Relaxed structures: LaScO3

Films of LaScO3 with (11-20) faces were cut to different thicknesses. Each has the bulk's composition, and bare surfaces. The in-plane lattice was held at the bulk's, and all atoms relaxed.

The (11-20) surface of LaScO3 (P-6m2), 8.9 Å film, relaxed in HSE06 (our DFT code):
15
Lattice="3.0029 0 0 0 10.3255 0 0 0 21.6388" pbc="T T F"
O 0 7.869 6.545
Sc 1.501 8.341 7.6
O 0 0.11 7.776
La 1.501 1.652 7.913
O 0 7.828 9.239
O 0 2.611 9.415
Sc 1.501 3.525 10.819
O 0 4.905 10.819
La 1.501 7.027 10.819
O 0 2.611 12.224
O 0 7.828 12.4
La 1.501 1.652 13.726
O 0 0.11 13.863
Sc 1.501 8.341 14.039
O 0 7.869 15.094

The (11-20) surface of LaScO3 (P-6m2), 8.9 Å film, relaxed in PBEsol (Quantum ESPRESSO):
15
Lattice="2.9931 0 0 0 10.2884 0 0 0 21.6388" pbc="T T F"
O 0 7.864 6.567
Sc 1.497 8.35 7.634
O 0 0.083 7.793
La 1.497 1.646 7.914
O 0 7.801 9.248
O 0 2.588 9.42
Sc 1.497 3.496 10.819
O 0 4.87 10.819
La 1.497 6.99 10.819
O 0 2.588 12.219
O 0 7.801 12.391
La 1.497 1.646 13.725
O 0 0.083 13.845
Sc 1.497 8.35 14.005
O 0 7.864 15.072

The (11-20) surface of LaScO3 (P-6m2), 8.9 Å film, relaxed in r2SCAN (our DFT code):
15
Lattice="3.011 0 0 0 10.3552 0 0 0 21.6388" pbc="T T F"
O 0 7.912 6.541
Sc 1.506 8.392 7.604
O 0 0.087 7.777
La 1.506 1.649 7.906
O 0 7.855 9.235
O 0 2.61 9.415
Sc 1.506 3.526 10.819
O 0 4.906 10.819
La 1.506 7.045 10.819
O 0 2.61 12.224
O 0 7.855 12.404
La 1.506 1.649 13.733
O 0 0.087 13.861
Sc 1.506 8.392 14.035
O 0 7.912 15.098

The (11-20) surface of LaScO3 (P-6m2), 11.9 Å film, relaxed in HSE06 (our DFT code):
20
Lattice="3.0029 0 0 0 10.3255 0 0 0 24.6077" pbc="T T F"
O 0 7.909 6.502
Sc 1.501 8.379 7.552
O 0 0.072 7.808
La 1.501 1.643 7.954
O 0 7.759 9.203
O 0 2.595 9.416
La 1.501 6.933 10.717
O 0 4.978 10.771
Sc 1.501 3.486 10.891
O 0 2.71 12.172
O 0 7.872 12.436
Sc 1.501 8.648 13.717
O 0 10.141 13.836
La 1.501 1.77 13.891
O 0 7.758 15.191
O 0 2.597 15.405
La 1.501 6.806 16.653
O 0 5.235 16.8
Sc 1.501 3.217 17.056
O 0 2.746 18.105

The (11-20) surface of LaScO3 (P-6m2), 11.9 Å film, relaxed in PBEsol (Quantum ESPRESSO):
20
Lattice="2.9931 0 0 0 10.2884 0 0 0 24.6077" pbc="T T F"
O 0 7.897 6.537
Sc 1.497 8.381 7.598
O 0 0.055 7.828
La 1.497 1.644 7.953
O 0 7.738 9.221
O 0 2.583 9.42
La 1.497 6.9 10.729
O 0 4.951 10.772
Sc 1.497 3.462 10.887
O 0 2.687 12.163
O 0 7.832 12.445
Sc 1.497 8.606 13.721
O 0 10.095 13.836
La 1.497 1.756 13.879
O 0 7.727 15.188
O 0 2.594 15.387
La 1.497 6.788 16.655
O 0 5.199 16.78
Sc 1.497 3.237 17.009
O 0 2.752 18.071

The (11-20) surface of LaScO3 (P-6m2), 11.9 Å film, relaxed in r2SCAN (our DFT code):
20
Lattice="3.011 0 0 0 10.3552 0 0 0 24.6077" pbc="T T F"
O 0 7.947 6.497
Sc 1.506 8.426 7.555
O 0 0.055 7.803
La 1.506 1.645 7.94
O 0 7.789 9.196
O 0 2.599 9.41
La 1.506 6.95 10.714
O 0 4.985 10.762
Sc 1.506 3.49 10.882
O 0 2.714 12.165
O 0 7.891 12.443
Sc 1.506 8.668 13.725
O 0 10.162 13.845
La 1.506 1.773 13.894
O 0 7.776 15.198
O 0 2.611 15.411
La 1.506 6.822 16.668
O 0 5.233 16.805
Sc 1.506 3.248 17.052
O 0 2.769 18.111

The (11-20) surface of LaScO3 (P-6m2), 14.8 Å film, relaxed in HSE06 (our DFT code):
25
Lattice="3.0029 0 0 0 10.3255 0 0 0 27.5765" pbc="T T F"
O 0 7.887 6.525
Sc 1.501 8.363 7.574
O 0 0.074 7.795
La 1.501 1.64 7.922
O 0 7.773 9.225
O 0 2.61 9.382
Sc 1.501 3.494 10.847
O 0 4.958 10.776
La 1.501 6.954 10.753
O 0 2.662 12.144
O 0 7.862 12.435
La 1.501 1.704 13.788
Sc 1.501 8.596 13.788
O 0 10.216 13.788
O 0 7.862 15.141
O 0 2.662 15.432
Sc 1.501 3.494 16.73
O 0 4.958 16.801
La 1.501 6.954 16.823
O 0 2.61 18.194
O 0 7.773 18.352
La 1.501 1.64 19.654
O 0 0.074 19.781
Sc 1.501 8.363 20.003
O 0 7.887 21.052

The (11-20) surface of LaScO3 (P-6m2), 14.8 Å film, relaxed in PBEsol (Quantum ESPRESSO):
25
Lattice="2.9931 0 0 0 10.2884 0 0 0 27.5765" pbc="T T F"
O 0 7.881 6.557
Sc 1.497 8.369 7.619
O 0 0.055 7.823
La 1.497 1.639 7.932
O 0 7.752 9.243
O 0 2.595 9.397
O 0 4.931 10.781
La 1.497 6.923 10.764
Sc 1.497 3.473 10.852
O 0 2.646 12.147
O 0 7.828 12.442
La 1.497 1.694 13.788
Sc 1.497 8.56 13.788
O 0 10.171 13.788
O 0 7.828 15.135
O 0 2.646 15.429
Sc 1.497 3.473 16.724
O 0 4.931 16.795
La 1.497 6.923 16.813
O 0 2.595 18.18
O 0 7.752 18.334
La 1.497 1.639 19.645
O 0 0.055 19.753
Sc 1.497 8.369 19.958
O 0 7.881 21.019

The (11-20) surface of LaScO3 (P-6m2), 14.8 Å film, relaxed in r2SCAN (our DFT code):
25
Lattice="3.011 0 0 0 10.3552 0 0 0 27.5765" pbc="T T F"
O 0 7.928 6.512
Sc 1.506 8.412 7.57
O 0 0.057 7.787
La 1.506 1.642 7.905
O 0 7.803 9.211
O 0 2.613 9.373
La 1.506 6.972 10.743
Sc 1.506 3.499 10.836
O 0 4.964 10.762
O 0 2.668 12.136
O 0 7.882 12.434
La 1.506 1.706 13.788
Sc 1.506 8.617 13.788
O 0 10.237 13.788
O 0 7.882 15.142
O 0 2.668 15.441
Sc 1.506 3.499 16.741
O 0 4.964 16.814
La 1.506 6.972 16.834
O 0 2.613 18.203
O 0 7.803 18.366
La 1.506 1.642 19.671
O 0 0.057 19.79
Sc 1.506 8.412 20.007
O 0 7.928 21.065

The (11-20) surface of LaScO3 (P-6m2), 17.8 Å film, relaxed in HSE06 (our DFT code):
30
Lattice="3.0029 0 0 0 10.3255 0 0 0 30.5454" pbc="T T F"
O 0 7.895 6.5
Sc 1.501 8.364 7.551
O 0 0.069 7.795
La 1.501 1.636 7.933
O 0 7.758 9.199
O 0 2.6 9.395
La 1.501 6.945 10.727
O 0 4.959 10.773
Sc 1.501 3.488 10.861
O 0 2.671 12.156
O 0 7.876 12.411
Sc 1.501 8.61 13.749
La 1.501 1.721 13.819
O 0 10.196 13.796
O 0 7.816 15.121
O 0 2.653 15.424
O 0 5.034 16.75
La 1.501 6.884 16.726
Sc 1.501 3.448 16.797
O 0 2.713 18.135
O 0 7.834 18.39
Sc 1.501 8.651 19.684
La 1.501 1.782 19.818
O 0 10.122 19.772
O 0 7.762 21.151
O 0 2.595 21.346
La 1.501 6.799 22.613
O 0 5.232 22.75
Sc 1.501 3.201 22.994
O 0 2.732 24.046

The (11-20) surface of LaScO3 (P-6m2), 17.8 Å film, relaxed in PBEsol (Quantum ESPRESSO):
30
Lattice="2.9931 0 0 0 10.2884 0 0 0 30.5454" pbc="T T F"
O 0 7.888 6.54
Sc 1.497 8.37 7.604
O 0 0.053 7.824
La 1.497 1.639 7.942
O 0 7.739 9.224
O 0 2.588 9.41
La 1.497 6.915 10.746
O 0 4.934 10.781
Sc 1.497 3.467 10.868
O 0 2.655 12.159
O 0 7.839 12.426
La 1.497 1.71 13.82
Sc 1.497 8.574 13.757
O 0 10.152 13.8
O 0 7.785 15.125
O 0 2.641 15.421
O 0 5.008 16.746
La 1.497 6.854 16.726
Sc 1.497 3.43 16.788
O 0 2.695 18.12
O 0 7.799 18.386
Sc 1.497 8.611 19.678
La 1.497 1.77 19.8
O 0 10.078 19.764
O 0 7.732 21.136
O 0 2.595 21.321
La 1.497 6.783 22.603
O 0 5.198 22.721
Sc 1.497 3.225 22.941
O 0 2.743 24.005

The (11-20) surface of LaScO3 (P-6m2), 17.8 Å film, relaxed in r2SCAN (our DFT code):
30
Lattice="3.011 0 0 0 10.3552 0 0 0 30.5454" pbc="T T F"
O 0 7.937 6.484
Sc 1.506 8.413 7.545
O 0 0.053 7.782
La 1.506 1.639 7.91
O 0 7.788 9.183
O 0 2.604 9.38
La 1.506 6.963 10.714
Sc 1.506 3.494 10.844
O 0 4.966 10.754
O 0 2.677 12.141
O 0 7.896 12.408
Sc 1.506 8.632 13.746
La 1.506 1.723 13.814
O 0 10.219 13.791
O 0 7.838 15.12
O 0 2.66 15.426
La 1.506 6.9 16.732
Sc 1.506 3.455 16.8
O 0 5.041 16.754
O 0 2.718 18.138
O 0 7.855 18.404
Sc 1.506 8.671 19.701
La 1.506 1.786 19.831
O 0 10.144 19.791
O 0 7.781 21.165
O 0 2.611 21.363
La 1.506 6.816 22.635
O 0 5.23 22.763
Sc 1.506 3.236 23.001
O 0 2.759 24.061
